Computed properties of Pt4Al5In (Cm)

This crystal was derived from Pt2In3 (P-3m1) by replacing 83.3% of the In by Al in an ordered pattern.

Method
r2SCAN: meta-GGA DFT (our DFT code), gave the structure
HSE06: hybrid DFT (our DFT code), relaxed for itself
PBEsol: plane-wave DFT (our DFT code), relaxed for itself

Computing times, on virtual CPUs of a shared AMD EPYC server
Method | k-points | One run
r2SCAN (our DFT code) | 8×8×8 | 4.2 min on 1 CPU
r2SCAN (VASP) | 8×8×8 | not given
PBEsol (our DFT code) | 8×8×8 | 2.6 min on 1 CPU
mTASK (VASP) | 8×8×8 | not given
HISS (our DFT code) | 8×8×8 | 4.4 min on 12 CPUs
HSE06 (our DFT code) | 8×8×8 | 2 min on 12 CPUs
One run is the wall time to compute the 10-atom cell from scratch, at fixed geometry with those k-points, plus any analysis of its bands, orbitals and charges, which differs between methods.

HSE06 tends to make a metal's bands too wide and its moments too large, so a GGA is often nearer to measurement. The density of states is a broadened average over interpolated bands, and can be 20% or more from the value at the Fermi level itself.

Structure
The crystal is monoclinic (Cm). Its primitive cell in POSCAR format:
Pt4Al5In
1.0
2.1254 -3.6813 0
-4.2685 -0.0102 -5.2898
4.2645 0.0079 -5.2865
Al In Pt
5 1 4
Direct
0.9999 0.9954 0.9957
0.9996 0.4945 0.4954
0.3337 0.01 0.3426
0.6606 0.4877 0.1664
0.6732 0.998 0.6515
0.3354 0.5151 0.8443
0.3298 0.7573 0.0976
0.3341 0.2463 0.578
0.6572 0.2353 0.9209
0.6764 0.7604 0.4076

Properties
Property | Method and value
Formation energy (eV/atom) | r2SCAN gives −0.976, HSE06 gives −1.055, PBEsol gives −0.887
Volume per atom (Å³) | r2SCAN gives 16.63, HSE06 gives 16.59, PBEsol gives 16.52
Density of states within 0.4 eV of E_F (states/eV per atom) | r2SCAN gives 0.18, HSE06 gives 0.16, PBEsol gives 0.19

It has no band gap in r2SCAN. It has none in HISS or HSE06 either.

Stability
At 0 K, the machine-learned potential PET-OMat-S finds no imaginary vibration in a supercell of 80 atoms. Its r2SCAN energy of mixing from Pt2In3 and Pt2Al3 in the P-3m1 structure is +28 meV/atom.